Crystal record: Mg5Zr4 (I4/mmm)

The starting structure is a calculated one from the Alexandria database (agm003268385).

We optimised the atoms and lattice with plane-wave r2SCAN in our DFT code, keeping the symmetry. We then ran the hybrid HSE06 (our DFT code) on the result. For comparison we relaxed it with PBEsol (our DFT code) and the machine-learned potential SevenNet-l3i5.

Computing times, on virtual CPUs of a shared AMD EPYC server
Method | k-points | One run
r2SCAN (our DFT code) | 8×8×8 | 69 s on 1 CPU
r2SCAN (VASP) | 8×8×8 | not given
PBEsol (our DFT code) | 8×8×8 | 42 s on 1 CPU
r2SCAN+SOC (our DFT code) | 8×8×8 | 94 s on 2 CPUs
rMS-RPBEl (VASP) | 8×8×8 | not given
HSE06 (our DFT code) | 8×8×8 | 47 s on 16 CPUs
SevenNet-l3i5 | n/a | under 1 s on 1 CPU
One run is the wall time to compute the 9-atom cell from scratch, at fixed geometry with those k-points, plus any analysis of its bands, orbitals and charges, which differs between methods.

HSE06 tends to make a metal's bands too wide and its moments too large, so a GGA is often nearer to measurement. The density of states is a broadened average over interpolated bands, and can be 20% or more from the value at the Fermi level itself.

The crystal is tetragonal (I4/mmm). Its primitive cell in POSCAR format:
Mg5Zr4
1.0
-4.9068 4.9068 2.1274
4.9068 -4.9068 2.1274
4.9068 4.9068 -2.1274
Mg Zr
5 4
Direct
0 0 0
0.3306 0.3306 0.6612
0.6694 0.6694 0.3388
0.3306 0.6694 0
0.6694 0.3306 0
0 0.3392 0.3392
0 0.6608 0.6608
0.3392 0 0.3392
0.6608 0 0.6608

Property | Method and value
Formation energy (eV/atom) | r2SCAN gives 0.007, PBEsol gives 0.013, SevenNet-l3i5 gives 0.046
Volume per atom (Å³) | r2SCAN gives 22.77, PBEsol gives 22.19, SevenNet-l3i5 gives 23.05
Bulk modulus (GPa) | PBEsol gives 59, SevenNet-l3i5 gives 56
Density of states at E_F (states/eV per atom) | r2SCAN gives 0.61, HSE06 gives 0.46, PBEsol gives 0.74
Shear modulus (GPa) | PBEsol gives 32, SevenNet-l3i5 gives 25
Debye temperature from elasticity (K) | PBEsol gives 329, SevenNet-l3i5 gives 294
Highest phonon at Γ (cm⁻¹) | PBEsol gives 245, SevenNet-l3i5 gives 245

It has no band gap in r2SCAN, and the states at the Fermi level are mainly Zr d. It has none in HSE06 either. The force field EAM disagrees on the bulk modulus, giving 81 GPa.

At 0 K, PBEsol finds no imaginary vibration at the zone centre.